YInSc4Al4N10 (P-1)

This crystal was modelled from YSc2Al2N5 (C2/m; itself made from ScN by substitution) by replacing 50% of the Y by In in an ordered pattern.

Structure relaxed by PBE in the program VASP. Also run on that structure: the hybrid PBE0 (VASP). Relaxed separately: the machine-learned potential PET-OMAD-S.

Computing times, on virtual CPUs of a shared server
Method | k-points | One run
PBE (VASP) | 4×4×3 | 5.4 min on 2 CPUs
mBJ (VASP) | 4×4×3 | 7.1 min on 6 CPUs
PBE0 (VASP) | 3×2×2 | 7.7 min on 16 CPUs
PET-OMAD-S | n/a | under 1 s on 1 CPU
One run is the wall time to compute the 20-atom cell from scratch, at fixed geometry with those k-points, plus any analysis of its bands, orbitals and charges, which differs between methods.

The PBE0 k-mesh misses a band edge, which was reached by a step of 0.34 eV along the PBE bands.

data_YInSc4Al4N10
_symmetry_space_group_name_H-M 'P-1'
_symmetry_Int_Tables_number 2
_cell_length_a 5.427
_cell_length_b 6.19
_cell_length_c 7.093
_cell_angle_alpha 77.37
_cell_angle_beta 74.07
_cell_angle_gamma 73.49
loop_
_atom_site_label
_atom_site_fract_x
_atom_site_fract_y
_atom_site_fract_z
N1 0.8369 0.1885 0.3963
N2 0.1611 0.3056 0.6032
N3 0 0 0
N4 0 0.5 0
N5 0.378 0.1051 0.2021
N6 0.3827 0.6038 0.1984
Al1 0.0952 0.9004 0.3081
Al2 0.1004 0.3982 0.3033
Sc1 0.704 0.2986 0.0954
Sc2 0.296 0.1985 0.9048
In1 0.5 0 0.5
Y1 0.5 0.5 0.5

Property | Method and value
Band gap (eV) | PBE gives 1.00, PBE0 gives 2.90
Formation energy (eV/atom) | PBE gives −1.261, PET-OMAD-S gives −1.438
Volume per atom (Å³) | PBE gives 10.86, PET-OMAD-S gives 10.52
Bulk modulus (GPa) | PET-OMAD-S gives 194

In PBE the gap is indirect; the valence edge is mainly N p; the conduction edge is mainly Sc d.

At 0 K, PET-OMAD-S finds no imaginary vibration in a supercell of 80 atoms.